Hexagonal LiCdSn from first principles

This crystal was modelled from LiAuSn (P63/mmc) by replacing Au by Cd.

Method
We optimised the atoms and lattice with plane-wave PBE in GPAW, keeping the symmetry. For comparison we relaxed it with the machine-learned potential MACE-MPA-0.

Computing times, on virtual CPUs of a shared server
Method | k-points | One run
PBE (GPAW) | 9×9×6 | 2.5 min on 2 CPUs
r2SCAN (VASP) | 9×9×6 | not given
MACE-MPA-0 | n/a | under 1 s on 1 CPU
One run is the wall time to compute the 6-atom cell from scratch, at fixed geometry with those k-points, plus any analysis of its bands, orbitals and charges, which differs between methods.

The density of states is a broadened average over interpolated bands, and can be 20% or more from the value at the Fermi level itself.

Structure
The crystal is hexagonal (P63/mmc). Its primitive cell in JSON:
{"lattice_angstrom": [[4.9063, 0.0, 0.0], [-2.4531, 4.249, 0.0], [0.0, 0.0, 6.6388]], "species": ["Li", "Li", "Sn", "Sn", "Cd", "Cd"], "fractional": [[0.0, 0.0, 0.0], [0.0, 0.0, 0.5], [0.6667, 0.3333, 0.25], [0.3333, 0.6667, 0.75], [0.3333, 0.6667, 0.25], [0.6667, 0.3333, 0.75]]}

Properties
Property | Method and value
Formation energy (eV/atom) | PBE gives −0.167, MACE-MPA-0 gives −0.185
Volume per atom (Å³) | PBE gives 23.07, MACE-MPA-0 gives 22.76
Density of states at E_F (states/eV per atom) | PBE gives 0.39

It has no band gap in PBE.

Stability
At 0 K, MACE-MPA-0 finds a vibration that is very soft or unstable.